Crystal record: CsRbLaReN4 (P2)

CsRbLaReN4 was built from Rb2LaReN4 (I-4) by making a 2 + 2 superlattice of Rb and Cs (001) planes (on the ordered crystal's own axes).

We optimised the atoms and lattice with plane-wave HSE06 in VASP, keeping the symmetry. For comparison we relaxed it with r2SCAN (VASP) and the machine-learned potential SevenNet-0+D3(BJ).

Computing times, on virtual CPUs of a shared Intel Xeon server
Method | k-points | One run
HSE06 (VASP) | 3×3×2 | 29 min on 16 CPUs
r2SCAN (VASP) | 4×4×3 | 3.8 min on 8 CPUs
HSEsol (VASP) | 2×2×2 | 6.4 min on 16 CPUs
SevenNet-0+D3(BJ) | n/a | under 1 s on 1 CPU
One run is the wall time to compute the 16-atom cell from scratch, at fixed geometry with those k-points, plus any analysis of its bands, orbitals and charges, which differs between methods. Semilocal runs correct the energies, forces and stresses of HSE06 (VASP) for a coarse k-mesh, and a single run's time leaves them out.

A machine-learned potential finds that this structure, once disturbed, distorts and gains at least 32 meV per atom. Spin-orbit coupling is left out of the properties listed below, though the crystal holds Re. The HSE06 k-mesh is coarse, which can put its gap about 0.05 eV off.

The crystal is monoclinic (P2). Its primitive cell in extended XYZ format, in Å:
16
Lattice="6.3754 0.012 0 0.012 6.3904 0 0 0 8.9042" pbc="T T T"
N 1.345 3.881 1.262
N 4.47 0.787 5.627
N 0.712 1.886 3.322
N 3.955 5.092 7.667
N 5.042 2.521 1.262
N 1.917 5.615 5.627
N 5.676 4.517 3.322
N 2.432 1.31 7.667
Cs 0 0 0.019
Cs 3.188 0.006 2.33
Rb 3.194 3.201 4.402
Rb 0.006 3.195 6.429
La 3.194 3.201 8.868
La 0 0 4.499
Re 0.006 3.195 2.28
Re 3.188 0.006 6.651

Property | Method and value
Band gap (eV) | HSE06 gives 2.82, r2SCAN gives 2.18
Formation energy (eV/atom) | HSE06 gives −0.569, r2SCAN gives −0.756, SevenNet-0+D3(BJ) gives −0.735
Volume per atom (Å³) | HSE06 gives 22.67, r2SCAN gives 22.47, SevenNet-0+D3(BJ) gives 21.54
Harmonic-mean electron mass (m_e) | r2SCAN gives 0.649

In HSE06 the gap is direct in this ordered cell; the valence edge is mainly N p; the conduction edge is mainly Re d and La d.

At 0 K, SevenNet-0+D3(BJ) finds it unstable, with imaginary vibration at the zone centre (down to 46i cm⁻¹).